Monoclinic SnGe4Pb from first principles

This crystal was modelled from SnGe4Si (P21; itself made from Ge by substitution) by replacing Si by Pb.

We optimised the atoms and lattice with plane-wave r2SCAN in VASP, keeping the symmetry. For comparison we relaxed it with the machine-learned potential MACE-MPA-0.

Computing times, on virtual CPUs of a shared server
Method | k-points | One run
r2SCAN (VASP) | 5×5×5 | not given
r2SCAN (GPAW) | 5×5×5 | 4.1 min on 8 CPUs
SCAN (GPAW) | 5×5×5 | 4.2 min on 8 CPUs
MACE-MPA-0 | n/a | under 1 s on 1 CPU
One run is the wall time to compute the 12-atom cell from scratch, at fixed geometry with those k-points, plus any analysis of its bands, orbitals and charges, which differs between methods.

The density of states is a broadened average over interpolated bands, and can be 20% or more from the value at the Fermi level itself.

The crystal is monoclinic (P21). Its primitive cell in POSCAR format:
SnGe4Pb
1.0
3.6863 0 6.389
0 7.0046 0
-7.3774 0 0.0027
Pb Ge Sn
2 8 2
Direct
0.6722 0.5631 0.1697
0.3278 0.0631 0.8303
0.3177 0.9423 0.4733
0.6823 0.4423 0.5267
0.6934 0.9527 0.1727
0.006 0.4175 0.1506
0.0037 0.0613 0.1595
0.994 0.9175 0.8494
0.3066 0.4527 0.8273
0.9963 0.5613 0.8405
0.3263 0.563 0.4937
0.6737 0.063 0.5063

At 0 K, MACE-MPA-0 finds no imaginary vibration at the zone centre. In r2SCAN it is unstable against its elements.

Property | Method and value
Formation energy (eV/atom) | r2SCAN gives 0.118, MACE-MPA-0 gives 0.101
Volume per atom (Å³) | r2SCAN gives 27.52, MACE-MPA-0 gives 27.93
Bulk modulus (GPa) | MACE-MPA-0 gives 49
Density of states within 0.4 eV of E_F (states/eV per atom) | r2SCAN gives 0.07

It has no band gap in r2SCAN.